Relaxed structures: Sn3Ge2

Shear strain was applied to Sn3Ge2 between [100] and [010]. The strain is the decrease of the right angle between them, in hundredths of a radian. Indices refer to the conventional cell of the ordered crystal (Cm). Only the atoms relaxed in the strained cells.

Sn3Ge2 (Cm), relaxed in revTPSS (VASP):
{"group": "Cm", "cell": {"a": 10.757, "b": 5.344, "c": 8.43, "beta": 105.18}, "sites": [["Ge", "2a", 0.2222, 0, 0.7773], ["Ge", "2a", 0.2435, 0, 0.2824], ["Ge", "2a", 0.3484, 0.5, 0.6694], ["Ge", "2a", 0.3888, 0, 0.5908], ["Sn", "2a", 0.0305, 0, 0.9895], ["Sn", "2a", 0.0306, 0, 0.4696], ["Sn", "2a", 0.1245, 0.5, 0.4016], ["Sn", "2a", 0.134, 0.5, 0.8281], ["Sn", "2a", 0.3013, 0.5, 0.1751], ["Sn", "2a", 0.4261, 0, 0.0661]]}

Sn3Ge2 (Cm), +1.2% shear strain between [100] and [010], relaxed in r2SCAN (our DFT code):
10
Lattice="-5.4791 -2.7564 0.0334 -5.4467 2.6903 0.0332 2.2981 0.0136 -8.0993" pbc="T T T"
Sn -4.088 -0.02 -7.561
Sn -0.334 -0.001 -6.605
Ge -6.519 -0.032 -5.793
Sn -2.762 -0.025 -4.808
Sn -9.279 -0.052 -4.27
Ge -5.873 -0.039 -3.163
Ge -0.766 -0.005 -2.789
Ge -8.106 -0.052 -1.678
Sn -3.532 -0.02 -1.392
Sn -10.648 -0.07 -0.029

Sn3Ge2 (Cm), +1.2% shear strain between [100] and [010], relaxed in PBEsol (our DFT code):
10
Lattice="-5.4222 -2.7074 0.0002 -5.3901 2.6426 0.0002 2.2249 0.0133 -8.1226" pbc="T T T"
Sn -4.131 -0.022 -7.587
Sn -0.303 0.002 -6.679
Ge -6.586 -0.029 -5.83
Sn -2.738 -0.016 -4.874
Sn -9.287 -0.044 -4.295
Ge -5.71 -0.039 -3.307
Ge -0.899 -0.01 -2.713
Ge -7.917 -0.057 -1.801
Sn -3.558 -0.024 -1.388
Sn -10.472 -0.071 -0.105

Sn3Ge2 (Cm), +2.4% shear strain between [100] and [010], relaxed in r2SCAN (our DFT code):
10
Lattice="-5.4953 -2.7894 0.0335 -5.4304 2.6573 0.0331 2.2981 0.0272 -8.0993" pbc="T T T"
Sn -4.09 -0.041 -7.561
Sn -0.332 -0.001 -6.605
Ge -6.52 -0.062 -5.791
Sn -2.764 -0.047 -4.808
Sn -9.28 -0.102 -4.268
Ge -5.869 -0.079 -3.164
Ge -0.769 -0.012 -2.789
Ge -8.104 -0.104 -1.679
Sn -3.53 -0.039 -1.392
Sn -10.648 -0.142 -0.031

Sn3Ge2 (Cm), +2.4% shear strain between [100] and [010], relaxed in PBEsol (our DFT code):
10
Lattice="-5.4382 -2.7399 0.0002 -5.374 2.6102 0.0002 2.2249 0.0267 -8.1226" pbc="T T T"
Sn -4.137 -0.044 -7.583
Sn -0.296 0.004 -6.682
Ge -6.591 -0.058 -5.828
Sn -2.735 -0.032 -4.878
Sn -9.295 -0.088 -4.289
Ge -5.705 -0.077 -3.312
Ge -0.905 -0.021 -2.708
Ge -7.911 -0.114 -1.806
Sn -3.561 -0.049 -1.387
Sn -10.466 -0.141 -0.108

Sn3Ge2 (Cm), +3.6% shear strain between [100] and [010], relaxed in r2SCAN (our DFT code):
10
Lattice="-5.5116 -2.8224 0.0336 -5.4142 2.6243 0.033 2.2981 0.0408 -8.0993" pbc="T T T"
Sn -4.094 -0.061 -7.56
Sn -0.327 -0.002 -6.606
Ge -6.524 -0.092 -5.788
Sn -2.766 -0.069 -4.81
Sn -9.281 -0.151 -4.265
Ge -5.864 -0.12 -3.166
Ge -0.776 -0.021 -2.787
Ge -8.101 -0.157 -1.682
Sn -3.527 -0.058 -1.391
Sn -10.648 -0.214 -0.034

Sn3Ge2 (Cm), +3.6% shear strain between [100] and [010], relaxed in PBEsol (our DFT code):
10
Lattice="-5.4543 -2.7723 0.0002 -5.3579 2.5777 0.0002 2.2249 0.04 -8.1226" pbc="T T T"
Sn -4.146 -0.066 -7.577
Sn -0.286 0.008 -6.687
Ge -6.598 -0.086 -5.825
Sn -2.73 -0.048 -4.883
Sn -9.304 -0.131 -4.282
Ge -5.7 -0.114 -3.317
Ge -0.912 -0.03 -2.701
Ge -7.902 -0.174 -1.811
Sn -3.567 -0.077 -1.385
Sn -10.458 -0.211 -0.111

Sn3Ge2 (Cm), +3.6% shear strain between [100] and [010], relaxed in revTPSS (VASP):
10
Lattice="-5.428 -2.7694 -0.0007 -5.3321 2.575 -0.0007 2.2126 0.04 -8.1334" pbc="T T T"
Sn -4.12 -0.063 -7.589
Sn -0.298 0.014 -6.718
Ge -6.561 -0.08 -5.833
Sn -2.711 -0.047 -4.875
Sn -9.273 -0.13 -4.302
Ge -5.666 -0.115 -3.336
Ge -0.907 -0.034 -2.678
Ge -7.867 -0.179 -1.819
Sn -3.564 -0.084 -1.399
Sn -10.394 -0.209 -0.093
